Relaxed structures: W4S3Se5

In W4S3Se5, every W atom was replaced by Nb, Mo, Sn or Re. Each began in the structure of W4S3Se5, and the atoms and the lattice relaxed within its symmetry.

Mo4S3Se5 (Cm), relaxed in PBE+D3(BJ) (VASP):
{"group": "Cm", "cell": {"a": 25.615, "b": 3.229, "c": 5.586, "beta": 102.2}, "sites": [["Mo", "2a", 0.1244, 0, 0.457], ["Mo", "2a", 0.1245, 0.5, 0.9687], ["Mo", "2a", 0.3766, 0, 0.0353], ["Mo", "2a", 0.3769, 0.5, 0.5416], ["S", "2a", 0.0627, 0.5, 0.2363], ["S", "2a", 0.1863, 0.5, 0.3567], ["S", "2a", 0.4377, 0, 0.7647], ["Se", "2a", 0.0571, 0, 0.731], ["Se", "2a", 0.1917, 0, 0.8607], ["Se", "2a", 0.3082, 0, 0.6371], ["Se", "2a", 0.3095, 0.5, 0.1412], ["Se", "2a", 0.4444, 0.5, 0.2698]]}

Sn4S3Se5 (Cm), held on the lattice of W4S3Se5, relaxed in PBE+D3(BJ) (VASP):
{"group": "Cm", "cell": {"a": 25.742, "b": 3.233, "c": 5.593, "beta": 102.16}, "sites": [["S", "2a", 0.0564, 0.5, 0.1567], ["S", "2a", 0.313, 0, 0.5932], ["S", "2a", 0.4425, 0, 0.8506], ["Se", "2a", 0.0236, 0, 0.6983], ["Se", "2a", 0.1959, 0.5, 0.4205], ["Se", "2a", 0.2271, 0, 0.8242], ["Se", "2a", 0.2734, 0.5, 0.1396], ["Se", "2a", 0.4734, 0.5, 0.3112], ["Sn", "2a", 0.1081, 0, 0.4711], ["Sn", "2a", 0.1364, 0.5, 0.959], ["Sn", "2a", 0.3618, 0, 0.04], ["Sn", "2a", 0.3884, 0.5, 0.5355]]}
